Relaxed structures from a DFT study of interstitial K in Si (Fd-3m)

They can include metastable forms, forms that only their symmetry keeps from distorting, and reference structures, such as a clean host or a free molecule. Many lattices were held, and may come from another functional.

A supercell with the defect (1 K and 64 Si atoms, charge +1), relaxed in r2SCAN:
65
Lattice="0 0 10.8796 0 -10.8796 0 10.8796 0 0" pbc="T T T"
Si 6.09 -10.216 0.696
Si 3.429 -7.464 0.696
Si 0.696 -4.731 0.696
Si 6.098 -4.738 0.673
Si 3.421 -2.062 0.673
Si 8.823 -2.069 0.696
Si 0.805 -10.325 0.805
Si 8.714 -7.354 0.805
Si 2.039 -6.12 2.039
Si 4.76 -3.4 2.044
Si 7.48 -0.68 2.039
Si 4.76 -8.84 2.051
Si 10.199 -8.84 2.145
Si 7.393 -6.034 2.126
Si 10.199 -3.4 2.051
Si 2.126 -0.766 2.126
Si 3.421 -10.193 3.421
Si 8.823 -10.216 3.429
Si 0.696 -7.464 3.429
Si 6.098 -7.487 3.421
Si 3.398 -4.761 3.398
Si 8.846 -4.738 3.421
Si 0.673 -2.062 3.421
Si 6.121 -2.039 3.398
Si 2.051 -8.84 4.76
Si 7.469 -8.84 4.76
Si 4.76 -6.115 4.76
Si 10.2 -6.109 4.76
Si 2.044 -3.4 4.76
Si 7.475 -3.4 4.76
Si 4.76 -0.685 4.76
Si 10.199 -0.691 4.76
Si 0.696 -10.216 6.09
Si 6.098 -10.193 6.098
Si 3.421 -7.486 6.098
Si 8.823 -7.464 6.09
Si 6.121 -4.761 6.121
Si 0.673 -4.738 6.098
Si 8.846 -2.061 6.098
Si 3.398 -2.039 6.121
Si 10.2 -8.84 7.375
Si 2.126 -6.034 7.394
Si 7.393 -0.766 7.394
Si 4.76 -8.84 7.469
Si 7.48 -6.12 7.48
Si 4.76 -3.4 7.475
Si 10.199 -3.4 7.469
Si 2.039 -0.68 7.48
Si 8.714 -10.325 8.714
Si 0.805 -7.355 8.715
Si 3.429 -10.216 8.823
Si 6.09 -7.464 8.823
Si 3.421 -4.738 8.846
Si 8.823 -4.731 8.823
Si 0.696 -2.069 8.823
Si 6.098 -2.062 8.846
Si 2.145 -8.84 10.199
Si 7.374 -8.84 10.2
K 10.199 -8.84 10.2
Si 4.76 -6.109 10.2
Si 10.199 -6.015 10.2
Si 2.051 -3.4 10.2
Si 7.469 -3.4 10.2
Si 10.2 -0.785 10.2
Si 4.76 -0.691 10.2

A supercell with the defect (1 K and 216 Si atoms, charge +1), relaxed in r2SCAN:
217
Lattice="0 0 16.3194 0 -16.3194 0 16.3194 0 0" pbc="T T T"
Si 11.518 -15.658 0.699
Si 6.127 -15.643 0.682
Si 3.442 -12.901 0.698
Si 8.832 -12.917 0.682
Si 0.699 -10.158 0.699
Si 6.128 -10.19 0.682
Si 11.524 -10.165 0.675
Si 3.41 -7.472 0.682
Si 8.831 -7.471 0.68
Si 14.277 -7.472 0.682
Si 0.683 -4.768 0.682
Si 6.129 -4.769 0.68
Si 11.55 -4.768 0.682
Si 3.435 -2.075 0.674
Si 8.832 -2.05 0.682
Si 14.261 -2.082 0.698
Si 0.811 -15.771 0.81
Si 14.147 -12.787 0.813
Si 2.041 -11.558 2.041
Si 7.478 -11.556 2.044
Si 4.761 -8.838 2.042
Si 10.179 -8.819 2.047
Si 2.043 -6.121 2.044
Si 7.479 -6.12 2.044
Si 12.916 -6.118 2.044
Si 4.78 -3.42 2.046
Si 10.198 -3.401 2.042
Si 7.481 -0.683 2.043
Si 12.918 -0.681 2.041
Si 4.779 -14.282 2.052
Si 10.18 -14.276 2.053
Si 12.821 -11.461 2.139
Si 15.636 -8.82 2.053
Si 15.642 -3.419 2.052
Si 2.137 -0.778 2.137
Si 15.638 -14.279 2.155
Si 14.261 -15.658 3.442
Si 3.434 -15.635 3.434
Si 8.832 -15.642 3.41
Si 0.699 -12.901 3.442
Si 6.128 -12.917 3.41
Si 11.524 -12.924 3.435
Si 3.402 -10.199 3.401
Si 8.835 -10.196 3.403
Si 14.284 -10.165 3.435
Si 0.683 -7.472 3.41
Si 6.12 -7.48 3.402
Si 11.556 -7.475 3.403
Si 3.404 -4.765 3.403
Si 8.84 -4.76 3.402
Si 14.277 -4.768 3.409
Si 0.676 -2.075 3.434
Si 6.125 -2.044 3.403
Si 11.558 -2.042 3.401
Si 2.052 -14.282 4.78
Si 7.479 -14.279 4.768
Si 12.907 -14.276 4.78
Si 4.761 -11.558 4.762
Si 10.179 -11.552 4.78
Si 15.636 -11.547 4.78
Si 2.042 -8.838 4.762
Si 7.477 -8.837 4.763
Si 12.912 -8.819 4.78
Si 4.762 -6.122 4.762
Si 10.197 -6.117 4.763
Si 15.639 -6.119 4.768
Si 2.046 -3.42 4.78
Si 7.481 -3.402 4.762
Si 12.917 -3.401 4.761
Si 4.78 -0.686 4.78
Si 10.198 -0.682 4.761
Si 15.642 -0.692 4.78
Si 0.683 -15.642 6.127
Si 6.129 -15.641 6.128
Si 11.55 -15.642 6.127
Si 3.41 -12.917 6.127
Si 8.831 -12.919 6.129
Si 14.277 -12.917 6.127
Si 0.683 -10.19 6.127
Si 6.12 -10.198 6.12
Si 11.556 -10.196 6.125
Si 3.403 -7.48 6.12
Si 8.839 -7.479 6.12
Si 14.279 -7.471 6.129
Si 0.681 -4.769 6.128
Si 6.121 -4.761 6.12
Si 11.558 -4.76 6.12
Si 14.277 -2.05 6.127
Si 3.404 -2.044 6.124
Si 8.84 -2.043 6.119
Si 4.768 -14.279 7.48
Si 10.191 -14.279 7.48
Si 15.639 -14.279 7.48
Si 2.043 -11.556 7.478
Si 7.479 -11.555 7.48
Si 12.916 -11.556 7.482
Si 4.762 -8.837 7.478
Si 10.197 -8.837 7.482
Si 15.639 -8.831 7.48
Si 2.044 -6.12 7.48
Si 7.479 -6.12 7.48
Si 12.915 -6.12 7.48
Si 4.762 -3.402 7.481
Si 10.197 -3.402 7.478
Si 15.639 -3.408 7.479
Si 2.043 -0.684 7.481
Si 7.48 -0.684 7.48
Si 12.916 -0.683 7.478
Si 3.411 -15.643 8.831
Si 8.831 -15.641 8.83
Si 14.277 -15.643 8.832
Si 0.683 -12.917 8.832
Si 6.129 -12.92 8.83
Si 11.55 -12.917 8.832
Si 3.404 -10.197 8.835
Si 8.84 -10.198 8.839
Si 14.277 -10.19 8.832
Si 0.681 -7.471 8.83
Si 6.121 -7.479 8.838
Si 11.558 -7.48 8.839
Si 3.403 -4.761 8.838
Si 8.839 -4.761 8.838
Si 14.279 -4.769 8.83
Si 0.683 -2.051 8.831
Si 6.121 -2.043 8.838
Si 11.556 -2.044 8.834
Si 2.053 -14.277 10.179
Si 7.48 -14.28 10.191
Si 12.907 -14.282 10.18
Si 4.78 -11.553 10.18
Si 10.198 -11.558 10.198
Si 15.642 -11.547 10.18
Si 2.046 -8.82 10.18
Si 7.481 -8.837 10.197
Si 12.917 -8.838 10.198
Si 4.762 -6.118 10.197
Si 10.197 -6.122 10.197
Si 15.639 -6.12 10.191
Si 2.042 -3.402 10.198
Si 7.478 -3.403 10.197
Si 12.913 -3.42 10.18
Si 4.762 -0.682 10.198
Si 10.18 -0.686 10.18
Si 15.637 -0.693 10.179
Si 0.7 -15.66 11.517
Si 6.128 -15.643 11.549
Si 11.525 -15.635 11.525
Si 3.435 -12.926 11.524
Si 8.832 -12.917 11.549
Si 14.261 -12.902 11.518
Si 0.676 -10.166 11.525
Si 14.277 -7.472 11.549
Si 0.683 -4.769 11.549
Si 14.285 -2.075 11.524
Si 6.125 -10.197 11.556
Si 11.558 -10.199 11.558
Si 3.404 -7.476 11.555
Si 8.84 -7.48 11.557
Si 6.121 -4.761 11.556
Si 11.556 -4.765 11.556
Si 3.403 -2.043 11.556
Si 8.835 -2.044 11.555
Si 15.641 -14.281 12.804
Si 2.137 -11.463 12.822
Si 12.822 -0.778 12.822
Si 4.78 -14.277 12.907
Si 10.18 -14.282 12.907
Si 7.481 -11.556 12.916
Si 12.918 -11.558 12.919
Si 4.78 -8.82 12.913
Si 10.198 -8.838 12.918
Si 15.642 -8.82 12.907
Si 2.043 -6.119 12.916
Si 7.48 -6.12 12.915
Si 12.916 -6.121 12.916
Si 4.762 -3.402 12.917
Si 10.18 -3.42 12.913
Si 15.637 -3.42 12.907
Si 2.042 -0.682 12.917
Si 7.478 -0.684 12.916
Si 14.149 -15.771 14.148
Si 0.811 -12.789 14.148
Si 3.442 -15.66 14.259
Si 8.833 -15.643 14.276
Si 6.127 -12.917 14.276
Si 11.518 -12.901 14.261
Si 3.434 -10.166 14.284
Si 8.832 -10.19 14.277
Si 14.261 -10.158 14.26
Si 0.683 -7.473 14.276
Si 6.129 -7.471 14.278
Si 11.55 -7.472 14.277
Si 3.411 -4.769 14.276
Si 8.831 -4.769 14.278
Si 14.277 -4.768 14.276
Si 0.7 -2.082 14.259
Si 6.128 -2.051 14.276
Si 11.525 -2.075 14.284
Si 2.155 -14.281 15.638
Si 7.479 -14.279 15.639
Si 12.804 -14.279 15.64
K 15.639 -14.279 15.64
Si 4.779 -11.547 15.637
Si 10.18 -11.547 15.643
Si 15.638 -11.444 15.64
Si 2.052 -8.82 15.637
Si 7.479 -8.831 15.64
Si 12.907 -8.82 15.643
Si 4.768 -6.12 15.639
Si 10.191 -6.119 15.64
Si 15.639 -6.12 15.639
Si 2.053 -3.42 15.642
Si 7.48 -3.408 15.639
Si 12.907 -3.419 15.637
Si 15.641 -0.795 15.638
Si 4.78 -0.693 15.642
Si 10.18 -0.692 15.637

A supercell with the defect (1 K and 64 Si atoms, charge +1), relaxed in HSE06 with r2SCAN's correction to the forces for the k-mesh:
65
Lattice="0 0 10.8634 0 -10.8634 0 10.8634 0 0" pbc="T T T"
Si 6.083 -10.202 0.693
Si 3.424 -7.454 0.693
Si 0.696 -4.726 0.693
Si 6.091 -4.733 0.671
Si 3.417 -2.06 0.671
Si 8.812 -2.067 0.693
Si 0.803 -10.308 0.799
Si 8.706 -7.348 0.799
Si 4.752 -8.826 2.047
Si 2.036 -6.111 2.037
Si 4.752 -3.395 2.042
Si 10.184 -3.394 2.047
Si 7.468 -0.678 2.037
Si 10.184 -8.826 2.138
Si 7.383 -6.025 2.122
Si 2.121 -0.764 2.123
Si 3.417 -10.179 3.415
Si 8.812 -10.202 3.422
Si 0.696 -7.454 3.422
Si 6.091 -7.477 3.414
Si 3.395 -4.756 3.392
Si 8.835 -4.733 3.414
Si 0.673 -2.06 3.415
Si 6.113 -2.037 3.392
Si 2.046 -8.826 4.753
Si 7.457 -8.826 4.753
Si 4.752 -6.106 4.753
Si 10.184 -6.1 4.753
Si 2.041 -3.394 4.753
Si 7.463 -3.395 4.753
Si 4.752 -0.684 4.753
Si 10.184 -0.689 4.753
Si 0.696 -10.202 6.081
Si 6.09 -10.179 6.088
Si 3.417 -7.477 6.088
Si 8.812 -7.454 6.081
Si 6.113 -4.756 6.11
Si 0.673 -4.733 6.088
Si 8.834 -2.06 6.088
Si 3.394 -2.037 6.111
Si 10.183 -8.826 7.368
Si 2.121 -6.025 7.384
Si 7.383 -0.764 7.384
Si 4.752 -8.826 7.459
Si 7.468 -6.111 7.469
Si 4.752 -3.395 7.464
Si 10.184 -3.394 7.459
Si 2.035 -0.678 7.47
Si 8.706 -10.308 8.703
Si 0.802 -7.349 8.703
Si 3.424 -10.202 8.809
Si 6.083 -7.454 8.809
Si 3.417 -4.733 8.832
Si 8.812 -4.726 8.809
Si 0.696 -2.067 8.809
Si 6.09 -2.06 8.832
Si 2.137 -8.826 10.185
Si 7.367 -8.826 10.185
K 10.185 -8.827 10.184
Si 4.752 -6.1 10.185
Si 10.183 -6.009 10.185
Si 2.046 -3.394 10.185
Si 7.457 -3.394 10.185
Si 10.183 -0.779 10.185
Si 4.752 -0.689 10.185

A supercell with the defect (1 K and 64 Si atoms, charge +1), relaxed in PBEsol with r2SCAN's correction to the forces for the k-mesh:
65
Lattice="0 0 10.8716 0 -10.8716 0 10.8716 0 0" pbc="T T T"
Si 6.089 -10.209 0.693
Si 3.426 -7.461 0.693
Si 0.696 -4.731 0.693
Si 6.094 -4.736 0.669
Si 3.421 -2.062 0.669
Si 8.819 -2.067 0.693
Si 0.805 -10.318 0.803
Si 8.709 -7.35 0.803
Si 4.756 -8.833 2.047
Si 2.037 -6.116 2.038
Si 4.756 -3.397 2.044
Si 10.192 -3.397 2.047
Si 7.475 -0.678 2.038
Si 10.192 -8.833 2.136
Si 7.383 -6.025 2.129
Si 2.127 -0.769 2.129
Si 3.421 -10.184 3.418
Si 8.819 -10.209 3.423
Si 0.696 -7.461 3.423
Si 6.094 -7.485 3.418
Si 3.397 -4.76 3.394
Si 8.843 -4.736 3.418
Si 0.672 -2.062 3.418
Si 6.118 -2.038 3.394
Si 2.047 -8.833 4.757
Si 7.465 -8.833 4.757
Si 4.756 -6.11 4.757
Si 10.192 -6.106 4.757
Si 2.043 -3.397 4.756
Si 7.468 -3.397 4.757
Si 4.756 -0.685 4.756
Si 10.191 -0.688 4.757
Si 0.696 -10.209 6.087
Si 6.094 -10.185 6.091
Si 3.421 -7.484 6.092
Si 8.819 -7.46 6.086
Si 6.118 -4.76 6.116
Si 0.672 -4.735 6.091
Si 8.843 -2.062 6.092
Si 3.396 -2.038 6.116
Si 10.191 -8.833 7.377
Si 2.127 -6.025 7.385
Si 7.384 -0.769 7.385
Si 4.755 -8.833 7.465
Si 7.475 -6.116 7.475
Si 4.756 -3.397 7.469
Si 10.191 -3.397 7.465
Si 2.037 -0.679 7.475
Si 8.709 -10.318 8.707
Si 0.805 -7.351 8.707
Si 3.426 -10.209 8.816
Si 6.089 -7.46 8.816
Si 3.421 -4.735 8.841
Si 8.819 -4.73 8.816
Si 0.696 -2.067 8.816
Si 6.094 -2.062 8.84
Si 2.135 -8.833 10.192
Si 7.376 -8.833 10.192
K 10.192 -8.834 10.192
Si 4.756 -6.106 10.192
Si 10.191 -6.018 10.192
Si 2.046 -3.397 10.192
Si 7.465 -3.397 10.192
Si 10.191 -0.776 10.192
Si 4.755 -0.688 10.192
